Relaxed structures: ZrTe

Shear strain was applied to ZrTe between [010] and [001]. The strain is the decrease of the right angle between them, in hundredths of a radian. Only the atoms relaxed in the strained cells.

ZrTe (Pnma), relaxed in r2SCAN (VASP):
{"group": "Pnma", "cell": {"a": 7.437, "b": 3.811, "c": 6.996}, "sites": [["Te", "4c", 0.2086, 0.25, 0.575], ["Zr", "4c", 0.0077, 0.25, 0.1876]]}

ZrTe (Pnma), relaxed in OFR2 (VASP):
{"group": "Pnma", "cell": {"a": 7.38, "b": 3.765, "c": 6.942}, "sites": [["Te", "4c", 0.2076, 0.25, 0.5735], ["Zr", "4c", 0.0083, 0.25, 0.1883]]}

ZrTe (Pnma), +1.5% shear strain between [010] and [001], relaxed in r2SCAN (VASP):
{"group": "P2_1/c", "cell": {"a": 3.811, "b": 7.437, "c": 7.916, "beta": 117.91}, "sites": [["Te", "4e", 0.1722, 0.2086, 0.4251], ["Zr", "4e", 0.4381, 0.5077, 0.6876]]}

ZrTe (Pnma), +1.5% shear strain between [010] and [001], relaxed in PBEsol (VASP):
{"group": "P2_1/c", "cell": {"a": 3.732, "b": 7.34, "c": 7.83, "beta": 117.6}, "sites": [["Te", "4e", 0.1753, 0.2076, 0.4287], ["Zr", "4e", 0.44, 0.5086, 0.6896]]}

ZrTe (Pnma), +1.5% shear strain between [010] and [001], relaxed in OFR2 (VASP):
{"group": "P2_1/c", "cell": {"a": 3.766, "b": 7.379, "c": 7.848, "beta": 117.81}, "sites": [["Te", "4e", 0.1734, 0.2076, 0.4265], ["Zr", "4e", 0.4388, 0.5083, 0.6883]]}

ZrTe (Pnma), +3% shear strain between [010] and [001], relaxed in r2SCAN (VASP):
{"group": "P2_1/c", "cell": {"a": 3.811, "b": 7.437, "c": 7.866, "beta": 117.25}, "sites": [["Te", "4e", 0.1694, 0.2088, 0.4252], ["Zr", "4e", 0.4388, 0.5078, 0.6878]]}

ZrTe (Pnma), +3% shear strain between [010] and [001], relaxed in PBEsol (VASP):
{"group": "P2_1/c", "cell": {"a": 3.733, "b": 7.34, "c": 7.781, "beta": 116.93}, "sites": [["Te", "4e", 0.1721, 0.2077, 0.4287], ["Zr", "4e", 0.4405, 0.5086, 0.6898]]}

ZrTe (Pnma), +3% shear strain between [010] and [001], relaxed in OFR2 (VASP):
{"group": "P2_1/c", "cell": {"a": 3.766, "b": 7.379, "c": 7.798, "beta": 117.14}, "sites": [["Te", "4e", 0.1704, 0.2077, 0.4266], ["Zr", "4e", 0.4395, 0.5083, 0.6884]]}

ZrTe (Pnma), +4.5% shear strain between [010] and [001], relaxed in r2SCAN (VASP):
{"group": "P2_1/c", "cell": {"a": 3.812, "b": 7.437, "c": 7.816, "beta": 116.57}, "sites": [["Te", "4e", 0.1666, 0.2089, 0.4253], ["Zr", "4e", 0.4395, 0.5078, 0.6881]]}

ZrTe (Pnma), +4.5% shear strain between [010] and [001], relaxed in PBEsol (VASP):
{"group": "P2_1/c", "cell": {"a": 3.733, "b": 7.34, "c": 7.732, "beta": 116.26}, "sites": [["Te", "4e", 0.1688, 0.2079, 0.4289], ["Zr", "4e", 0.4412, 0.5086, 0.6901]]}

ZrTe (Pnma), +4.5% shear strain between [010] and [001], relaxed in OFR2 (VASP):
{"group": "P2_1/c", "cell": {"a": 3.766, "b": 7.379, "c": 7.749, "beta": 116.47}, "sites": [["Te", "4e", 0.1674, 0.2079, 0.4268], ["Zr", "4e", 0.4402, 0.5084, 0.6887]]}
